Relaxed structures: TiSi2

Biaxial strain was applied to TiSi2 in the (001) plane. Positive strain is tensile. The atoms and the rest of the lattice relaxed, so that the only stress is the imposed one.

TiSi2 (Fddd), relaxed in BLYP (VASP):
{"group": "Fddd", "origin": 2, "cell": {"a": 4.91, "b": 8.496, "c": 8.637}, "sites": [["Si", "16f", 0.125, 0.2886, 0.125], ["Ti", "8b", 0.125, 0.125, 0.625]]}

TiSi2 (Fddd), -2% biaxial strain in the (001) plane, relaxed in PBEsol (our DFT code):
{"group": "Fddd", "origin": 2, "cell": {"a": 4.667, "b": 8.018, "c": 8.539}, "sites": [["Si", "16f", 0.125, 0.2885, 0.125], ["Ti", "8b", 0.125, 0.125, 0.625]]}

TiSi2 (Fddd), -2% biaxial strain in the (001) plane, relaxed in BLYP (VASP):
{"group": "Fddd", "origin": 2, "cell": {"a": 4.811, "b": 8.326, "c": 8.689}, "sites": [["Si", "16f", 0.125, 0.2876, 0.125], ["Ti", "8b", 0.125, 0.125, 0.625]]}

TiSi2 (Fddd), -2% biaxial strain in the (001) plane, relaxed in r2SCAN (our DFT code):
{"group": "Fddd", "origin": 2, "cell": {"a": 4.686, "b": 8.066, "c": 8.556}, "sites": [["Si", "16f", 0.125, 0.2875, 0.125], ["Ti", "8b", 0.125, 0.125, 0.625]]}

TiSi2 (Fddd), -1% biaxial strain in the (001) plane, relaxed in PBEsol (our DFT code):
{"group": "Fddd", "origin": 2, "cell": {"a": 4.714, "b": 8.1, "c": 8.517}, "sites": [["Si", "16f", 0.125, 0.2887, 0.125], ["Ti", "8b", 0.125, 0.125, 0.625]]}

TiSi2 (Fddd), -1% biaxial strain in the (001) plane, relaxed in BLYP (VASP):
{"group": "Fddd", "origin": 2, "cell": {"a": 4.86, "b": 8.411, "c": 8.663}, "sites": [["Si", "16f", 0.125, 0.2879, 0.125], ["Ti", "8b", 0.125, 0.125, 0.625]]}

TiSi2 (Fddd), -1% biaxial strain in the (001) plane, relaxed in r2SCAN (our DFT code):
{"group": "Fddd", "origin": 2, "cell": {"a": 4.734, "b": 8.149, "c": 8.535}, "sites": [["Si", "16f", 0.125, 0.2876, 0.125], ["Ti", "8b", 0.125, 0.125, 0.625]]}

TiSi2 (Fddd), +1% biaxial strain in the (001) plane, relaxed in BLYP (VASP):
{"group": "Fddd", "origin": 2, "cell": {"a": 4.959, "b": 8.581, "c": 8.611}, "sites": [["Si", "16f", 0.125, 0.289, 0.125], ["Ti", "8b", 0.125, 0.125, 0.625]]}

TiSi2 (Fddd), +1% biaxial strain in the (001) plane, relaxed in r2SCAN (our DFT code):
{"group": "Fddd", "origin": 2, "cell": {"a": 4.829, "b": 8.313, "c": 8.497}, "sites": [["Si", "16f", 0.125, 0.2877, 0.125], ["Ti", "8b", 0.125, 0.125, 0.625]]}

TiSi2 (Fddd), +2% biaxial strain in the (001) plane, relaxed in BLYP (VASP):
{"group": "Fddd", "origin": 2, "cell": {"a": 5.008, "b": 8.582, "c": 8.666}, "sites": [["Si", "16g", 0.125, 0.125, 0.4602], ["Ti", "8a", 0.125, 0.125, 0.125]]}

TiSi2 (Fddd), +2% biaxial strain in the (001) plane, relaxed in r2SCAN (our DFT code):
{"group": "Fddd", "origin": 2, "cell": {"a": 4.877, "b": 8.396, "c": 8.478}, "sites": [["Si", "16f", 0.125, 0.2879, 0.125], ["Ti", "8b", 0.125, 0.125, 0.625]]}

TiSi2 (Fddd), +2% biaxial strain in the (001) plane, other dimensions held, relaxed in PBEsol (our DFT code):
{"group": "Fddd", "origin": 2, "cell": {"a": 4.857, "b": 8.345, "c": 8.496}, "sites": [["Si", "16f", 0.125, 0.2891, 0.125], ["Ti", "8b", 0.125, 0.125, 0.625]]}

TiSi2 (Fddd), +2% biaxial strain in the (001) plane, other dimensions held, relaxed in BLYP (VASP):
{"group": "Fddd", "origin": 2, "cell": {"a": 5.008, "b": 8.638, "c": 8.666}, "sites": [["Si", "16g", 0.125, 0.125, 0.4607], ["Ti", "8a", 0.125, 0.125, 0.125]]}

TiSi2 (Fddd), +2% biaxial strain in the (001) plane, other dimensions held, relaxed in r2SCAN (our DFT code):
{"group": "Fddd", "origin": 2, "cell": {"a": 4.877, "b": 8.396, "c": 8.518}, "sites": [["Si", "16f", 0.125, 0.2877, 0.125], ["Ti", "8b", 0.125, 0.125, 0.625]]}
